ScTiPtGa (P4mm)

ScTiPtGa was derived from ScTiIrGa (P4mm) by replacing Ir by Pt.

Method
We optimised the atoms and lattice with plane-wave r2SCAN in our DFT code, keeping the symmetry. For comparison we relaxed it with PBEsol (our DFT code).

Computing times, on virtual CPUs of a shared AMD EPYC server
Method | k-points | One run
r2SCAN (our DFT code) | 12×12×5 | 54 s on 1 CPU
PBEsol (our DFT code) | 12×12×5 | 32 s on 1 CPU
OFR2 (VASP) | 12×12×5 | not given
LAK (VASP) | 12×12×5 | not given
HSE06 (our DFT code) | 10×10×4 | 2.2 min on 2 CPUs
HSE12 (our DFT code) | 10×10×4 | 95 s on 2 CPUs
PBEsol+DMFT (w2dynamics) | 18×18×8 | not given
One run is the wall time to compute the 4-atom cell from scratch, at fixed geometry with those k-points, plus any analysis of its bands, orbitals and charges, which differs between methods. DMFT's k-points and times are for primitive cells, which can have fewer atoms, and one run covers its bands and all the iterations of its loop.

The plasma energy is the unscreened one, from the bands' slopes on the Fermi surface, which was sampled on a fine grid of its own, and not on the k-mesh. It is not the plasmon's energy, which is shifted by transitions between bands. Among metals that have been measured, Drude fits to optical data mostly come within 10% of such values for simple and noble metals. They are up to about 40% lower for transition metals and their compounds, and lower still for strongly correlated ones. The mean over directions is a root mean square, and can be far from the value in any one direction: here the values in the basal plane and along c differ by a factor of up to 1.6. Spin-orbit coupling can matter with Pt: in tests on metals with 5d elements, it lowered the plasma energy by 5% typically and 17% at most. The resistivity is only the part that phonons cause in a perfect, ordered crystal, by the Boltzmann equation with harmonic phonons and no thermal expansion. In tests, half of 74 compounds measured 1.1 to 2 times r2SCAN's value, or 1.2 to 2.1 times PBEsol's, in part from their defects. A quarter measured more, carbides often several times as much, and a few about a third less than was computed. Spin-orbit coupling is left out, and can matter with Pt: in tests with Ta, W, Re, Ir and Pt, leaving it out put the resistivity 4 to 36% low. The mean over directions is the inverse of the mean conductivity, and is near a polycrystal's value.

Structure
The crystal is tetragonal (P4mm). Its primitive cell in JSON:
{"lattice_angstrom": [[2.933, 0.0, 0.0], [0.0, 2.933, 0.0], [0.0, 0.0, 7.7316]], "species": ["Sc", "Ti", "Ga", "Pt"], "fractional": [[0.0, 0.0, 0.9992], [0.0, 0.0, 0.4879], [0.5, 0.5, 0.7285], [0.5, 0.5, 0.255]]}

Properties
Method | Formation energy (eV/atom) | Volume per atom (Å³) | Resistivity from phonons at 300 K (mean over directions), in μΩ cm | Drude plasma energy (mean over directions), in eV
r2SCAN | −0.809 | 16.63 | n/a | 3.47
PBEsol | −0.770 | 16.25 | 42.3 | 3.62

It has no band gap in r2SCAN, and the states at the Fermi level are mainly Ti d and Sc d. It has none in HSE06 or HSE12 either. Dynamical mean-field theory (PBEsol+DMFT in w2dynamics; U = 3.7 eV and J = 0.57 eV on Ti d) describes the paramagnet at 600 K. Such results depend on U and J. The paramagnet is a Fermi liquid. It has a mass enhancement of 1.1 and no large unscreened d moment.

Stability
At 0 K, r2SCAN finds an imaginary vibration in a supercell of 128 atoms, which may only come from too few k-points, though PBEsol finds no imaginary vibration in a supercell of 128 atoms.